TiPdSi (P-6m2)

TiPdSi was derived from ScPdSi (P-6m2) by replacing Sc by Ti.

How was it computed?
We optimised the atoms and lattice with plane-wave r2SCAN, keeping the symmetry. For comparison we relaxed it with the hybrid HSE06.

Computing times, on virtual CPUs of a shared AMD EPYC server
Method | k-points | One run
r2SCAN | 10×10×6 | 41 s on 1 CPU
r2SCAN+rVV10 | 10×10×6 | 29 s on 1 CPU
HSE06 | 8×8×5 | 62 s on 4 CPUs
PBEsol+DMFT (w2dynamics) | 18×14×14 | not given
One run is the wall time to compute the 6-atom cell from scratch, at fixed geometry with those k-points, plus any analysis of its bands, orbitals and charges, which differs between methods. DMFT's k-points and times are for primitive cells, which can have fewer atoms, and one run covers its bands and all the iterations of its loop.

The plasma energy is the unscreened one, from the bands' slopes on the Fermi surface, which was sampled on a fine grid of its own, and not on the k-mesh. It is not the plasmon's energy, which is shifted by transitions between bands. Among metals that have been measured, Drude fits to optical data mostly come within 10% of such values for simple and noble metals. They are up to about 40% lower for transition metals and their compounds, and lower still for strongly correlated ones. The mean over directions is a root mean square, and can be far from the value in any one direction: here the values in the basal plane and along c differ by a factor of up to 1.9. The resistivity is only the part that phonons cause in a perfect, ordered crystal, by the Boltzmann equation with harmonic phonons and no thermal expansion. In tests, half of 74 compounds measured 1.1 to 2 times r2SCAN's value, or 1.2 to 2.1 times PBEsol's, in part from their defects. A quarter measured more, carbides often several times as much, and a few about a third less than was computed. The mean over directions is the inverse of the mean conductivity, and is near a polycrystal's value. HSE06 tends to make a metal's bands too wide and its moments too large, so a GGA is often nearer to measurement.

Where are the atoms?
data_TiPdSi
_symmetry_space_group_name_H-M 'P-6m2'
_symmetry_Int_Tables_number 187
_cell_length_a 4.192
_cell_length_b 4.192
_cell_length_c 2.885
_cell_angle_alpha 90
_cell_angle_beta 90
_cell_angle_gamma 120
loop_
_atom_site_label
_atom_site_fract_x
_atom_site_fract_y
_atom_site_fract_z
Si1 0.6667 0.3333 0.5
Ti1 0 0 0
Pd1 0.3333 0.6667 0.5

What is known of its stability?
At 0 K, r2SCAN finds no imaginary vibration in a supercell of 240 atoms.

What does the calculation predict?
Property | r2SCAN | HSE06
Formation energy (eV/atom) | −0.755 | −0.843
Volume per atom (Å³) | 14.64 | 14.52
Resistivity from phonons at 300 K (mean over directions), in μΩ cm | 25.8 | n/a
Drude plasma energy (mean over directions), in eV | 3.86 | n/a

It has no band gap in r2SCAN, and the states at the Fermi level are mainly Ti d. It has none in HSE06 either. Dynamical mean-field theory (PBEsol+DMFT in w2dynamics; U = 5.1 eV and J = 0.7 eV on Pd d; U = 3.7 eV and J = 0.57 eV on Ti d) describes the paramagnet at 600 K. Such results depend on U and J. The paramagnet is a Fermi liquid. It has a mass enhancement of 1.2 and no large unscreened d moment.